Relaxed structures: HfTi3Nb2N6

In HfTi3Nb2N6, every Hf atom was replaced by Zr or Mo. Each began in the structure of HfTi3Nb2N6, and the atoms and the lattice relaxed within its symmetry.

ZrTi3Nb2N6 (P4/mmm), relaxed in PBEsol (GPAW):
{"group": "P4/mmm", "cell": {"a": 3.071, "c": 12.929}, "sites": [["N", "1b", 0, 0, 0.5], ["N", "1c", 0.5, 0.5, 0], ["N", "2g", 0, 0, 0.1741], ["N", "2h", 0.5, 0.5, 0.3407], ["Nb", "2h", 0.5, 0.5, 0.1767], ["Ti", "1d", 0.5, 0.5, 0.5], ["Ti", "2g", 0, 0, 0.3382], ["Zr", "1a", 0, 0, 0]]}

MoTi3Nb2N6 (P4/mmm), unstable to distortion according to a learned potential, relaxed in PBEsol (GPAW):
{"group": "P4/mmm", "cell": {"a": 3.037, "c": 12.789}, "sites": [["Mo", "1a", 0, 0, 0], ["N", "1b", 0, 0, 0.5], ["N", "1c", 0.5, 0.5, 0], ["N", "2g", 0, 0, 0.171], ["N", "2h", 0.5, 0.5, 0.3365], ["Nb", "2h", 0.5, 0.5, 0.168], ["Ti", "1d", 0.5, 0.5, 0.5], ["Ti", "2g", 0, 0, 0.3387]]}

MoTi3Nb2N6 (P4/mmm), held on the lattice of HfTi3Nb2N6, relaxed in r2SCAN (VASP):
{"group": "P4/mmm", "cell": {"a": 3.084, "c": 13.046}, "sites": [["Mo", "1a", 0, 0, 0], ["N", "1b", 0, 0, 0.5], ["N", "1c", 0.5, 0.5, 0], ["N", "2g", 0, 0, 0.1723], ["N", "2h", 0.5, 0.5, 0.336], ["Nb", "2h", 0.5, 0.5, 0.1661], ["Ti", "1d", 0.5, 0.5, 0.5], ["Ti", "2g", 0, 0, 0.3402]]}

MoTi3Nb2N6 (P4/mmm), held on the lattice of HfTi3Nb2N6, relaxed in PBEsol (GPAW):
{"group": "P4/mmm", "cell": {"a": 3.065, "c": 12.935}, "sites": [["Mo", "1a", 0, 0, 0], ["N", "1b", 0, 0, 0.5], ["N", "1c", 0.5, 0.5, 0], ["N", "2g", 0, 0, 0.1708], ["N", "2h", 0.5, 0.5, 0.3362], ["Nb", "2h", 0.5, 0.5, 0.1674], ["Ti", "1d", 0.5, 0.5, 0.5], ["Ti", "2g", 0, 0, 0.339]]}
